Relaxed structures from a DFT study of Zr on Li's site in LiTaO3 (R3c)

They can include metastable forms and reference structures, such as a clean host or a free molecule. Learned potentials proposed many of the starting structures, and made any amorphous part.

A periodic cell (Li15O48Ta16Zr, charge +3), relaxed in r2SCAN:
80
Lattice="5.1374 -8.8982 0 -5.1374 -8.8982 0 -5.1374 -2.9661 -9.201" pbc="T T T"
Li -7.659 -16.276 -9.156
Li -2.622 -16.296 -9.159
Li -5.118 -11.918 -9.161
Ta -7.561 -10.331 -8.474
Ta -2.683 -10.28 -8.472
Ta -5.166 -6.087 -8.476
Ta -5.138 -14.829 -8.435
O -4.21 -19.563 -7.643
O -1.5 -11.661 -7.637
O -4.56 -4.364 -7.645
O -4.123 -16.158 -7.502
O -6.794 -15.038 -7.504
O -1.652 -15.046 -7.498
O -4.487 -13.283 -7.51
O -6.69 -11.703 -7.496
O -4.241 -10.561 -7.483
O -7.023 -8.838 -7.485
O -1.922 -8.835 -7.507
O -4.139 -7.293 -7.483
Li -5.125 -17.805 -6.928
Li -7.726 -13.347 -6.932
Li -2.561 -13.334 -6.924
Li -5.135 -8.898 -6.735
Ta -2.581 -16.314 -6.146
Ta -5.129 -11.88 -6.146
Ta 0 -11.867 -6.118
Ta -2.56 -7.404 -6.146
O -3.575 -17.661 -5.22
O -3.231 -14.781 -5.197
O -6.126 -13.204 -5.191
O -1.003 -13.2 -5.246
O -3.468 -12.062 -5.215
O -5.765 -10.339 -5.195
O -0.65 -10.326 -5.248
O -3.567 -8.723 -5.19
O -6.073 -7.625 -5.186
O -0.912 -7.605 -5.193
O -3.227 -5.867 -5.222
O -3.477 -3.168 -5.247
Li -5.136 -14.828 -4.605
Li -7.681 -10.377 -4.604
Li -2.58 -10.366 -4.599
Li -5.14 -5.952 -4.595
Ta -2.589 -13.384 -3.9
Ta -5.138 -8.898 -3.865
Ta -0.018 -8.865 -3.902
Ta -2.53 -4.449 -3.9
O -1.622 -18.006 -2.857
O -1.554 -14.651 -2.917
O -4.222 -13.541 -2.909
O 0.926 -13.523 -2.927
O -1.899 -11.83 -2.931
O -4.139 -10.197 -2.856
O 0.979 -10.233 -2.925
O -1.633 -9.121 -2.918
O -4.505 -7.38 -2.862
O 0.66 -7.367 -2.911
O -1.571 -5.781 -2.908
O -1.939 -2.915 -2.924
Li -2.533 -16.308 -2.288
Li -2.578 -7.443 -2.296
Li -0.018 -2.94 -2.292
Li 0.001 -11.862 -2.25
Ta 0.058 -14.718 -1.632
Ta -2.496 -10.488 -1.636
Ta 2.444 -10.393 -1.635
Ta 0.002 -5.937 -1.637
O -1.003 -16.125 -0.629
O -0.642 -13.277 -0.61
O -3.582 -11.681 -0.598
O 1.551 -11.714 -0.607
O -0.905 -10.593 -0.604
O -3.185 -8.856 -0.634
O 1.96 -8.847 -0.605
O -0.974 -7.271 -0.618
O -3.498 -6.156 -0.599
O 1.647 -6.109 -0.617
O -0.667 -4.417 -0.621
O -0.941 -1.712 -0.628
Zr -5.136 -8.902 -0.041

A periodic cell (Li15O48Ta16Zr, charge +1), relaxed in r2SCAN:
80
Lattice="5.1374 -8.8982 0 -5.1374 -8.8982 0 -5.1374 -2.9661 -9.201" pbc="T T T"
Li -2.608 -16.293 -9.182
Li -5.137 -11.895 -9.184
Li -2.564 -7.372 -9.163
Zr -5.106 -3.07 -8.974
Ta -5.142 -14.838 -8.467
Ta -7.569 -10.312 -8.495
Ta -2.676 -10.294 -8.502
Ta -5.172 -6.047 -8.511
O -4.16 -19.434 -7.553
O -1.601 -11.686 -7.555
O -4.123 -16.159 -7.528
O -6.794 -15.046 -7.529
O -1.684 -15.014 -7.522
O -4.5 -13.298 -7.524
O -6.705 -11.706 -7.507
O -4.25 -10.571 -7.51
O -1.891 -8.87 -7.515
O -6.997 -8.815 -7.495
O -4.1 -7.337 -7.546
O -4.523 -4.53 -7.412
Li -5.123 -17.772 -6.883
Li -2.596 -13.338 -6.869
Li -5.121 -8.887 -6.795
Li -2.542 -4.48 -6.849
Ta -2.561 -16.3 -6.176
Ta -5.148 -11.878 -6.165
Ta 0.034 -11.878 -6.171
Ta -2.594 -7.422 -6.185
O -3.577 -17.633 -5.238
O -3.242 -14.783 -5.211
O -6.133 -13.217 -5.218
O -1.024 -13.179 -5.177
O -3.495 -12.071 -5.219
O -5.778 -10.34 -5.213
O -0.671 -10.331 -5.195
O -3.581 -8.743 -5.22
O -6.063 -7.606 -5.202
O -0.923 -7.611 -5.228
O -3.219 -5.891 -5.233
O -3.439 -3.162 -5.221
Li -7.694 -10.365 -4.591
Li -2.583 -10.38 -4.616
Li -5.132 -5.931 -4.592
Li -0.012 -5.943 -4.615
Ta -2.558 -13.381 -3.912
Ta -5.147 -8.9 -3.87
Ta -0.034 -8.898 -3.94
Ta -2.564 -4.446 -3.904
O -1.661 -18.021 -2.93
O -1.578 -14.684 -2.906
O 0.915 -13.569 -2.927
O -4.229 -13.536 -2.911
O -1.924 -11.84 -2.898
O -4.128 -10.21 -2.909
O 0.986 -10.24 -2.947
O -1.656 -9.093 -2.913
O -4.495 -7.38 -2.905
O 0.65 -7.397 -2.916
O -1.569 -5.789 -2.93
O -1.932 -2.942 -2.923
Li 0.006 -11.883 -2.292
Li -2.575 -7.42 -2.292
Li 2.568 -7.433 -2.301
Li -0.027 -2.915 -2.289
Ta -2.506 -10.443 -1.65
Ta 0.007 -5.928 -1.666
Ta 0.021 -14.792 -1.612
Ta 2.462 -10.395 -1.642
O -0.952 -1.736 -0.702
O -0.975 -16.207 -0.633
O -0.66 -13.312 -0.616
O 1.536 -11.731 -0.639
O -3.607 -11.637 -0.6
O -0.911 -10.594 -0.619
O -3.193 -8.855 -0.603
O 1.94 -8.858 -0.616
O -0.976 -7.276 -0.632
O -3.491 -6.15 -0.62
O 1.671 -6.129 -0.649
O -0.674 -4.489 -0.589

A periodic cell (Li37O114Ta38Zr, charge +3), relaxed in r2SCAN:
190
Lattice="7.706 10.3812 4.6005 12.8434 -1.483 -4.6005 -5.1374 11.8642 -4.6005" pbc="T T T"
O 8.292 8.984 -7.664
O 6.207 10.574 -7.665
O 8.625 11.586 -7.665
Li 5.136 8.908 -6.9
Li 10.266 8.89 -6.902
Li 7.718 13.344 -6.9
Ta 10.307 5.934 -6.163
Ta 2.557 10.354 -6.163
Ta 10.26 14.855 -6.163
Ta 7.708 10.381 -6.13
O 9.623 7.477 -5.253
O 6.709 9.049 -5.263
O 4.235 10.176 -5.253
O 9.362 10.183 -5.264
O 7.054 11.913 -5.264
O 9.267 13.492 -5.252
O 12.194 3.031 -5.231
O 9.28 4.617 -5.218
O 6.79 5.722 -5.231
O 11.936 5.736 -5.214
O 4.497 7.462 -5.23
O 1.571 9.043 -5.213
O 11.843 9.061 -5.228
O -0.901 10.173 -5.23
O 1.93 11.903 -5.219
O 12.203 11.917 -5.231
O 4.132 13.506 -5.23
O 6.784 14.622 -5.23
O 11.915 14.625 -5.219
O 9.617 16.366 -5.214
O 11.831 17.941 -5.23
Li 10.281 3.001 -4.583
Li 2.57 7.404 -4.566
Li 7.709 7.407 -4.562
Li 12.855 7.42 -4.565
Li 0.031 11.841 -4.583
Li 5.132 11.866 -4.562
Li 10.283 11.868 -4.562
Li 7.698 16.318 -4.565
Li 12.812 16.299 -4.583
Ta 10.148 0.09 -3.908
Ta 7.728 4.452 -3.89
Ta 12.851 4.45 -3.864
Ta -0.001 8.891 -3.864
Ta 5.119 8.897 -3.879
Ta 10.286 8.881 -3.879
Ta 2.563 13.327 -3.89
Ta -2.425 13.413 -3.908
Ta 7.716 13.364 -3.878
Ta 12.831 13.363 -3.89
Ta 15.399 17.64 -3.907
Ta 10.271 17.801 -3.864
O 8.6 -0.18 -2.909
O 5.777 1.535 -2.934
O 10.927 1.532 -2.936
O 3.566 3.125 -2.928
O 8.71 3.12 -2.934
O 13.861 3.114 -2.935
O 6.057 4.249 -2.931
O 11.199 4.236 -2.926
O 3.214 5.985 -2.936
O 8.354 5.979 -2.926
O 13.492 5.979 -2.923
O 1.002 7.573 -2.922
O 6.148 7.588 -2.939
O 11.281 7.57 -2.93
O -1.664 8.686 -2.936
O 3.486 8.693 -2.931
O 8.628 8.692 -2.939
O 13.762 8.689 -2.935
O 0.64 10.431 -2.926
O 5.784 10.43 -2.94
O 10.907 10.428 -2.94
O 16.062 10.424 -2.929
O -1.566 12.018 -2.935
O 3.571 12.023 -2.925
O 8.711 12.023 -2.939
O 13.844 12.018 -2.93
O 0.918 13.144 -2.934
O 6.067 13.129 -2.939
O 11.197 13.143 -2.925
O 16.334 13.133 -2.933
O -1.885 14.89 -2.909
O 3.222 14.878 -2.932
O 8.356 14.882 -2.931
O 13.495 14.881 -2.934
O 16.408 16.435 -2.908
O 1.011 16.477 -2.933
O 6.146 16.471 -2.935
O 11.283 16.478 -2.925
O 3.494 17.596 -2.928
O 8.628 17.593 -2.922
O 13.762 17.595 -2.935
O 10.924 19.345 -2.936
Li 10.28 5.932 -2.286
Li 15.374 5.908 -2.276
Li 0.001 5.976 -2.276
Li 5.142 5.956 -2.277
Li 2.568 10.376 -2.286
Li 7.707 10.38 -2.285
Li 12.821 10.371 -2.277
Li 5.158 14.814 -2.277
Li 10.273 14.833 -2.286
Li 7.747 19.257 -2.276
Li 7.68 1.502 -2.242
Li 0.033 14.843 -2.241
Li 15.409 14.796 -2.242
Ta 0.05 3.087 -1.668
Ta 17.854 7.396 -1.668
Ta 5.22 20.66 -1.668
Ta 10.28 2.95 -1.588
Ta 5.165 3.005 -1.621
Ta 2.566 7.411 -1.575
Ta 7.709 7.416 -1.588
Ta 12.85 7.412 -1.575
Ta -0.013 11.869 -1.588
Ta 5.139 11.862 -1.588
Ta 10.275 11.864 -1.588
Ta 15.367 11.867 -1.621
Ta 2.592 16.271 -1.621
Ta 7.707 16.319 -1.575
Ta 12.857 16.323 -1.588
O 1.94 0.04 -0.654
O 19.55 10.556 -0.654
O 1.636 20.549 -0.654
O 4.147 1.631 -0.645
O 1.631 2.742 -0.62
O 6.782 2.752 -0.636
O 4.484 4.492 -0.625
O 9.615 4.492 -0.631
O 1.559 6.091 -0.629
O 6.693 6.099 -0.633
O 11.835 6.089 -0.635
O 4.214 7.204 -0.628
O 9.354 7.211 -0.625
O 14.498 7.201 -0.63
O 7.065 8.946 -0.623
O 12.207 8.945 -0.628
O 17.362 8.939 -0.621
O 1.927 8.954 -0.636
O 4.139 10.541 -0.624
O 9.274 10.542 -0.622
O 14.422 10.534 -0.624
O 11.924 11.644 -0.634
O 1.654 11.675 -0.631
O 6.786 11.657 -0.623
O 17.067 11.672 -0.646
O 4.507 13.402 -0.635
O 9.631 13.393 -0.625
O 14.779 13.394 -0.636
O 1.564 14.999 -0.635
O 6.703 14.996 -0.627
O 11.856 14.978 -0.629
O 4.22 16.119 -0.625
O 9.362 16.102 -0.636
O 1.911 17.841 -0.646
O 7.067 17.853 -0.63
O 4.13 19.465 -0.62
Li 7.682 4.448 0.008
Li 2.56 4.48 0.032
Li 5.14 8.888 -0.03
Li 10.284 8.902 -0.031
Li 15.391 8.873 0.032
Li 12.859 13.324 0.008
Li 2.583 13.369 0.008
Li 7.7 13.351 -0.03
Li 5.172 17.788 0.032
Ta 5.131 5.922 0.711
Ta 10.258 5.879 0.677
Ta 2.533 10.423 0.677
Ta 7.707 10.381 0.698
Ta 12.857 10.379 0.711
Ta 5.134 14.841 0.711
Ta 10.331 14.84 0.677
O 3.485 5.719 1.679
O 10.944 7.442 1.66
O 5.77 7.467 1.669
O 3.543 9.049 1.661
O 8.699 9.077 1.714
O 13.857 9.056 1.679
O 6.082 10.175 1.714
O 11.201 10.162 1.669
O 8.342 11.894 1.712
O 6.151 13.517 1.67
O 8.635 14.654 1.66
O 5.781 16.37 1.678
Li 7.688 7.414 2.274
Li 10.286 11.848 2.273
Li 5.147 11.88 2.275
Zr 7.709 10.381 4.552

A periodic cell (Li37O114Ta38Zr, charge +1), relaxed in r2SCAN:
190
Lattice="7.706 10.3812 4.6005 12.8434 -1.483 -4.6005 -5.1374 11.8642 -4.6005" pbc="T T T"
Zr 7.724 10.336 -8.957
O 6.074 10.567 -7.552
O 8.357 8.839 -7.454
O 8.694 11.731 -7.535
Li 7.708 13.38 -6.853
Li 5.114 8.896 -6.845
Li 10.312 8.877 -6.83
Ta 10.28 5.926 -6.184
Ta 2.551 10.373 -6.171
Ta 7.733 10.381 -6.183
Ta 10.272 14.858 -6.174
O 12.195 3.01 -5.221
O 9.274 4.605 -5.22
O 6.787 5.732 -5.233
O 11.93 5.719 -5.227
O 4.483 7.462 -5.228
O 9.641 7.458 -5.232
O 1.562 9.052 -5.224
O 6.674 9.065 -5.218
O 11.856 9.054 -5.231
O -0.911 10.178 -5.232
O 4.205 10.185 -5.234
O 9.398 10.183 -5.219
O 1.916 11.914 -5.222
O 12.2 11.916 -5.229
O 7.062 11.951 -5.221
O 4.135 13.511 -5.232
O 9.285 13.523 -5.231
O 6.784 14.648 -5.23
O 11.927 14.638 -5.217
O 9.626 16.379 -5.223
O 11.833 17.954 -5.23
Li 10.28 2.997 -4.574
Li 2.571 7.415 -4.564
Li 7.705 7.432 -4.581
Li 12.841 7.412 -4.57
Li 0.016 11.852 -4.572
Li 5.148 11.867 -4.573
Li 10.279 11.872 -4.563
Li 7.707 16.319 -4.561
Li 12.823 16.314 -4.57
Ta 10.158 0.083 -3.9
Ta 7.723 4.46 -3.892
Ta 12.854 4.461 -3.882
Ta -0.003 8.883 -3.877
Ta 5.152 8.905 -3.892
Ta 10.273 8.914 -3.889
Ta 2.57 13.336 -3.888
Ta 7.695 13.332 -3.898
Ta -2.443 13.433 -3.895
Ta 12.833 13.365 -3.894
Ta 15.401 17.68 -3.896
Ta 10.265 17.811 -3.875
O 8.568 -0.159 -2.926
O 5.785 1.544 -2.934
O 10.923 1.536 -2.93
O 3.572 3.13 -2.93
O 8.708 3.129 -2.931
O 13.868 3.126 -2.936
O 11.2 4.243 -2.928
O 6.056 4.257 -2.937
O 3.212 5.983 -2.93
O 8.354 5.984 -2.93
O 13.488 5.987 -2.925
O 1.003 7.573 -2.927
O 6.142 7.579 -2.924
O 11.285 7.581 -2.925
O -1.659 8.686 -2.934
O 3.485 8.69 -2.93
O 8.63 8.692 -2.929
O 13.764 8.698 -2.927
O 0.637 10.429 -2.931
O 5.776 10.435 -2.921
O 10.926 10.431 -2.915
O 16.057 10.429 -2.929
O -1.567 12.03 -2.93
O 3.571 12.026 -2.926
O 8.717 12.034 -2.924
O 13.842 12.023 -2.931
O 0.922 13.145 -2.933
O 6.057 13.147 -2.92
O 11.199 13.144 -2.929
O 16.331 13.138 -2.934
O -1.841 14.93 -2.924
O 3.224 14.875 -2.935
O 8.341 14.89 -2.931
O 13.49 14.882 -2.928
O 16.434 16.39 -2.938
O 1.016 16.475 -2.935
O 6.135 16.479 -2.927
O 11.274 16.484 -2.927
O 3.493 17.601 -2.918
O 8.625 17.598 -2.924
O 13.749 17.604 -2.935
O 10.919 19.353 -2.937
Li 10.281 5.944 -2.286
Li 15.384 5.928 -2.272
Li 0.008 5.954 -2.267
Li 5.137 5.951 -2.273
Li 2.571 10.377 -2.287
Li 7.707 10.385 -2.283
Li 12.832 10.38 -2.269
Li 5.147 14.824 -2.268
Li 10.264 14.832 -2.287
Li 15.408 14.808 -2.263
Li 7.726 19.263 -2.27
Li 7.683 1.512 -2.245
Li 0.043 14.844 -2.246
Ta 0.025 3.026 -1.63
Ta 5.162 3.003 -1.611
Ta 10.281 2.97 -1.585
Ta 2.582 7.429 -1.588
Ta 7.706 7.42 -1.586
Ta 12.832 7.425 -1.583
Ta 17.895 7.411 -1.643
Ta -0.007 11.868 -1.589
Ta 5.141 11.866 -1.584
Ta 10.274 11.865 -1.585
Ta 15.374 11.873 -1.616
Ta 2.587 16.286 -1.603
Ta 7.709 16.3 -1.589
Ta 12.844 16.325 -1.586
Ta 5.192 20.709 -1.643
O 1.634 20.534 -0.674
O 1.933 0.044 -0.617
O 4.162 1.647 -0.64
O 1.653 2.749 -0.632
O 6.791 2.766 -0.637
O 4.488 4.506 -0.634
O 9.616 4.503 -0.626
O 1.561 6.101 -0.634
O 6.704 6.095 -0.63
O 11.836 6.094 -0.626
O 4.221 7.211 -0.631
O 9.355 7.213 -0.624
O 14.49 7.211 -0.631
O 1.921 8.957 -0.632
O 7.068 8.95 -0.626
O 12.198 8.954 -0.622
O 17.351 8.956 -0.631
O 4.134 10.544 -0.623
O 9.271 10.548 -0.624
O 14.412 10.541 -0.627
O 19.571 10.523 -0.627
O 1.654 11.672 -0.632
O 6.787 11.659 -0.625
O 11.927 11.662 -0.626
O 17.061 11.679 -0.646
O 4.496 13.398 -0.625
O 9.633 13.4 -0.625
O 14.768 13.399 -0.635
O 1.566 14.981 -0.637
O 6.706 14.988 -0.622
O 11.845 14.989 -0.629
O 4.229 16.106 -0.632
O 9.357 16.108 -0.626
O 1.909 17.799 -0.617
O 7.064 17.849 -0.634
O 4.116 19.485 -0.615
Li 2.565 4.486 0.024
Li 7.692 4.451 0.025
Li 5.143 8.899 -0.002
Li 10.271 8.908 -0.007
Li 15.392 8.887 0.027
Li 7.708 13.345 0.003
Li 12.848 13.345 0.017
Li 2.577 13.358 0.015
Li 5.154 17.789 0.033
Ta 5.138 5.93 0.715
Ta 10.261 5.908 0.695
Ta 2.545 10.408 0.69
Ta 7.704 10.385 0.715
Ta 12.848 10.39 0.714
Ta 5.14 14.833 0.715
Ta 10.301 14.837 0.694
O 3.492 5.747 1.677
O 5.774 7.471 1.66
O 10.931 7.461 1.672
O 3.552 9.051 1.662
O 8.713 9.07 1.683
O 13.837 9.059 1.677
O 6.057 10.176 1.674
O 11.195 10.184 1.678
O 8.351 11.911 1.682
O 6.145 13.504 1.678
O 8.631 14.633 1.674
O 5.803 16.348 1.681
Li 7.681 7.438 2.311
Li 5.138 11.866 2.291
Li 10.278 11.871 2.298

A periodic cell (Li15O48Ta16Zr, charge +3), relaxed in HSE06:
80
Lattice="5.1374 -8.8982 0 -5.1374 -8.8982 0 -5.1374 -2.9661 -9.201" pbc="T T T"
Li -7.657 -16.279 -9.168
Li -2.62 -16.294 -9.171
Li -5.12 -11.92 -9.172
Ta -7.565 -10.332 -8.476
Ta -2.68 -10.285 -8.475
Ta -5.165 -6.083 -8.478
Ta -5.138 -14.829 -8.435
O -4.207 -19.577 -7.643
O -1.489 -11.652 -7.638
O -4.573 -4.358 -7.645
O -4.12 -16.142 -7.499
O -1.639 -15.057 -7.498
O -6.783 -15.049 -7.503
O -4.504 -13.286 -7.508
O -6.688 -11.686 -7.494
O -4.224 -10.574 -7.482
O -7.043 -8.845 -7.484
O -1.94 -8.84 -7.505
O -4.138 -7.271 -7.48
Li -5.128 -17.806 -6.941
Li -7.723 -13.348 -6.944
Li -2.562 -13.337 -6.938
Li -5.136 -8.9 -6.748
Ta -2.58 -16.316 -6.145
Ta -5.128 -11.879 -6.144
Ta 0 -11.867 -6.111
Ta -2.561 -7.405 -6.145
O -3.578 -17.644 -5.215
O -3.213 -14.784 -5.194
O -6.129 -13.186 -5.187
O -1.006 -13.184 -5.241
O -3.479 -12.073 -5.212
O -5.75 -10.341 -5.194
O -0.633 -10.328 -5.245
O -3.571 -8.709 -5.189
O -6.081 -7.635 -5.187
O -0.923 -7.616 -5.19
O -3.209 -5.87 -5.218
O -3.488 -3.18 -5.243
Li -5.135 -14.83 -4.62
Li -7.681 -10.379 -4.617
Li -2.579 -10.368 -4.611
Li -5.14 -5.952 -4.608
Ta -2.589 -13.385 -3.897
Ta -5.138 -8.898 -3.858
Ta -0.021 -8.865 -3.899
Ta -2.53 -4.449 -3.897
O -1.613 -18.015 -2.857
O -1.552 -14.637 -2.911
O -4.21 -13.553 -2.906
O 0.936 -13.537 -2.921
O -1.917 -11.831 -2.925
O -4.137 -10.182 -2.852
O 0.984 -10.216 -2.918
O -1.624 -9.129 -2.914
O -4.519 -7.383 -2.86
O 0.642 -7.37 -2.908
O -1.567 -5.765 -2.904
O -1.954 -2.918 -2.919
Li -2.532 -16.312 -2.299
Li 0 -11.865 -2.26
Li -2.583 -7.446 -2.306
Li -0.018 -2.939 -2.304
Ta 0.062 -14.725 -1.631
Ta -2.503 -10.488 -1.635
Ta 2.448 -10.387 -1.635
Ta 0.003 -5.937 -1.638
O -0.995 -16.131 -0.621
O -0.626 -13.285 -0.608
O -3.583 -11.667 -0.595
O 1.552 -11.695 -0.603
O -0.919 -10.602 -0.602
O -3.195 -8.857 -0.626
O 1.974 -8.85 -0.603
O -0.982 -7.255 -0.616
O -3.508 -6.164 -0.597
O 1.638 -6.125 -0.616
O -0.647 -4.415 -0.621
O -0.939 -1.702 -0.621
Zr -5.135 -8.902 -0.025

A periodic cell (Li15O48Ta16Zr, charge +1), relaxed in HSE06:
80
Lattice="5.1374 -8.8982 0 -5.1374 -8.8982 0 -5.1374 -2.9661 -9.201" pbc="T T T"
Li -7.699 -16.279 -9.173
Li -2.599 -16.288 -9.198
Li -5.138 -11.899 -9.197
Zr 0.03 -11.966 -8.928
Ta -5.14 -14.839 -8.464
Ta -7.575 -10.312 -8.492
Ta -2.675 -10.298 -8.499
Ta -5.17 -6.042 -8.504
O -1.603 -11.682 -7.554
O -4.152 -19.432 -7.548
O -4.12 -16.142 -7.521
O -6.782 -15.059 -7.525
O -1.667 -15.028 -7.522
O -4.516 -13.298 -7.523
O -6.702 -11.685 -7.503
O -4.241 -10.578 -7.511
O -1.914 -8.871 -7.516
O -7.006 -8.817 -7.502
O -4.105 -7.327 -7.539
O -4.524 -4.545 -7.405
Li -5.129 -17.772 -6.894
Li -2.599 -13.345 -6.881
Li -2.532 -4.483 -6.85
Li -5.122 -8.892 -6.805
Ta -2.563 -16.305 -6.171
Ta -5.147 -11.878 -6.16
Ta 0.038 -11.881 -6.196
Ta -2.597 -7.423 -6.186
O -3.573 -17.618 -5.231
O -3.223 -14.785 -5.212
O -6.135 -13.201 -5.215
O -1.031 -13.164 -5.181
O -3.508 -12.078 -5.215
O -5.765 -10.341 -5.211
O -0.644 -10.324 -5.198
O -3.584 -8.731 -5.214
O -6.072 -7.618 -5.202
O -0.936 -7.623 -5.225
O -3.202 -5.895 -5.229
O -3.448 -3.178 -5.218
Li -5.149 -14.845 -4.632
Li -7.698 -10.37 -4.606
Li -2.575 -10.384 -4.637
Li -5.132 -5.928 -4.609
Ta -2.548 -13.381 -3.917
Ta -5.146 -8.902 -3.866
Ta -0.045 -8.907 -3.946
Ta -2.571 -4.436 -3.905
O -1.65 -18.028 -2.927
O -1.574 -14.666 -2.899
O -4.211 -13.551 -2.912
O 0.925 -13.579 -2.922
O -1.941 -11.835 -2.896
O -4.131 -10.196 -2.899
O 0.99 -10.221 -2.936
O -1.647 -9.106 -2.904
O -4.511 -7.379 -2.905
O 0.633 -7.391 -2.927
O -1.567 -5.77 -2.928
O -1.946 -2.939 -2.918
Li 0.002 -11.885 -2.304
Li -5.162 -11.823 -2.305
Li -2.577 -7.421 -2.306
Li 2.564 -7.435 -2.317
Ta 0.003 -5.931 -1.68
Ta 0.021 -14.8 -1.601
Ta -2.517 -10.442 -1.637
Ta 2.468 -10.389 -1.638
O -0.957 -1.743 -0.683
O -0.973 -16.197 -0.62
O -0.64 -13.316 -0.613
O 1.534 -11.707 -0.633
O -3.605 -11.633 -0.596
O -0.927 -10.604 -0.613
O -3.201 -8.861 -0.586
O 1.954 -8.86 -0.616
O -0.987 -7.262 -0.634
O -3.496 -6.155 -0.619
O 1.656 -6.149 -0.646
O -0.644 -4.479 -0.6

A periodic cell (Li15O48Ta16Zr, charge +2, net moment 1 μB), relaxed in HSE06:
80
Lattice="5.1374 -8.8982 0 -5.1374 -8.8982 0 -5.1374 -2.9661 -9.201" pbc="T T T"
Li -7.667 -16.285 -9.169
Li -2.611 -16.337 -9.161
Li -5.142 -11.915 -9.194
Zr -10.175 -11.766 -9.125
Ta -5.137 -14.824 -8.451
Ta -7.618 -10.39 -8.509
Ta -2.685 -10.304 -8.472
Ta -5.166 -6.045 -8.498
O -1.526 -11.653 -7.596
O -4.539 -4.334 -7.624
O -4.251 -19.515 -7.5
O -4.134 -16.133 -7.506
O -6.778 -15.048 -7.507
O -1.632 -15.026 -7.506
O -4.509 -13.281 -7.522
O -6.722 -11.727 -7.495
O -4.244 -10.57 -7.488
O -7.075 -8.811 -7.509
O -1.948 -8.843 -7.504
O -4.142 -7.239 -7.486
Li -5.135 -17.785 -6.905
Li -2.565 -13.333 -6.93
Li -2.588 -4.466 -6.92
Li -5.171 -8.891 -6.804
Ta -2.558 -16.353 -6.189
Ta -5.151 -11.876 -6.163
Ta -2.561 -7.41 -6.152
Ta -0.005 -11.849 -6.079
O -3.58 -17.634 -5.211
O -3.21 -14.793 -5.215
O -6.133 -13.192 -5.184
O -1.01 -13.201 -5.239
O -3.498 -12.081 -5.227
O -5.769 -10.345 -5.208
O -0.658 -10.336 -5.186
O -3.572 -8.713 -5.203
O -6.069 -7.641 -5.202
O -0.925 -7.62 -5.194
O -3.204 -5.872 -5.214
O -3.498 -3.177 -5.204
Li -5.12 -14.843 -4.622
Li -7.692 -10.371 -4.601
Li -2.591 -10.377 -4.608
Li -5.147 -5.955 -4.637
Ta -2.604 -13.404 -3.926
Ta -5.137 -8.906 -3.871
Ta -0.005 -8.873 -3.885
Ta -2.523 -4.454 -3.884
O -1.902 -11.849 -2.955
O -1.619 -18.019 -2.886
O -1.563 -14.659 -2.919
O -4.21 -13.547 -2.917
O 0.935 -13.54 -2.914
O -4.119 -10.213 -2.91
O 1.013 -10.2 -2.902
O -1.614 -9.132 -2.925
O -4.522 -7.393 -2.873
O 0.64 -7.358 -2.902
O -1.578 -5.772 -2.888
O -1.941 -2.927 -2.904
Li -2.539 -16.32 -2.299
Li -5.143 -11.847 -2.309
Li 0.016 -11.846 -2.274
Li -2.582 -7.474 -2.308
Ta 0.031 -14.728 -1.652
Ta -2.505 -10.51 -1.663
Ta 2.502 -10.382 -1.605
Ta 0.004 -5.938 -1.615
O -3.113 -8.87 -0.712
O -1.009 -16.137 -0.615
O -0.627 -13.292 -0.612
O -3.572 -11.687 -0.604
O 1.58 -11.695 -0.599
O -0.907 -10.623 -0.632
O 1.956 -8.845 -0.605
O -0.93 -7.21 -0.572
O -3.546 -6.204 -0.607
O 1.653 -6.11 -0.61
O -0.648 -4.379 -0.633
O -0.897 -1.634 -0.616

A periodic cell (Li15O48Ta16Zr, charge +3), relaxed in DD-RSH-CAM:
80
Lattice="5.1374 -8.8982 0 -5.1374 -8.8982 0 -5.1374 -2.9661 -9.201" pbc="T T T"
Li -7.652 -16.278 -9.178
Li -2.624 -16.291 -9.181
Li -5.122 -11.926 -9.182
Ta -7.565 -10.332 -8.479
Ta -2.68 -10.285 -8.478
Ta -5.165 -6.082 -8.481
Ta -5.138 -14.829 -8.438
O -4.2 -19.592 -7.643
O -1.478 -11.638 -7.638
O -4.59 -4.356 -7.644
O -4.113 -16.124 -7.496
O -6.771 -15.064 -7.499
O -1.629 -15.073 -7.498
O -4.523 -13.289 -7.504
O -6.679 -11.669 -7.494
O -4.208 -10.59 -7.478
O -7.066 -8.85 -7.48
O -1.959 -8.841 -7.504
O -4.131 -7.249 -7.477
Li -5.132 -17.801 -6.952
Li -7.715 -13.348 -6.954
Li -2.565 -13.344 -6.949
Li -5.136 -8.901 -6.755
Ta -2.58 -16.316 -6.145
Ta -5.127 -11.879 -6.144
Ta 0.001 -11.867 -6.106
Ta -2.562 -7.404 -6.145
O -3.586 -17.624 -5.209
O -3.194 -14.787 -5.19
O -6.137 -13.169 -5.183
O -1.011 -13.167 -5.235
O -3.49 -12.09 -5.206
O -5.734 -10.342 -5.194
O -0.617 -10.331 -5.239
O -3.578 -8.694 -5.189
O -6.09 -7.649 -5.187
O -0.935 -7.631 -5.185
O -3.189 -5.872 -5.212
O -3.499 -3.191 -5.236
Li -5.136 -14.83 -4.637
Li -7.68 -10.376 -4.629
Li -2.582 -10.368 -4.624
Li -5.138 -5.955 -4.621
Ta -2.587 -13.387 -3.894
Ta -5.138 -8.898 -3.864
Ta -0.023 -8.866 -3.896
Ta -2.529 -4.446 -3.895
O -1.604 -18.026 -2.858
O -1.545 -14.624 -2.907
O -4.199 -13.57 -2.903
O 0.947 -13.555 -2.914
O -1.938 -11.832 -2.917
O -4.132 -10.169 -2.854
O 0.993 -10.198 -2.91
O -1.617 -9.141 -2.909
O -4.534 -7.386 -2.861
O 0.622 -7.371 -2.904
O -1.558 -5.747 -2.9
O -1.968 -2.919 -2.914
Li -2.529 -16.314 -2.31
Li 0 -11.865 -2.267
Li -5.156 -11.834 -2.315
Li -2.586 -7.448 -2.316
Ta 0.06 -14.728 -1.631
Ta -2.505 -10.484 -1.634
Ta 2.452 -10.387 -1.634
Ta 0.003 -5.937 -1.639
O -0.99 -16.131 -0.614
O -0.607 -13.29 -0.604
O -3.59 -11.651 -0.594
O 1.547 -11.676 -0.599
O -0.933 -10.616 -0.598
O -3.198 -8.861 -0.618
O 1.99 -8.852 -0.602
O -0.993 -7.239 -0.614
O -3.518 -6.177 -0.596
O 1.63 -6.142 -0.614
O -0.628 -4.413 -0.618
O -0.942 -1.697 -0.614
Zr -5.134 -8.901 -0.015
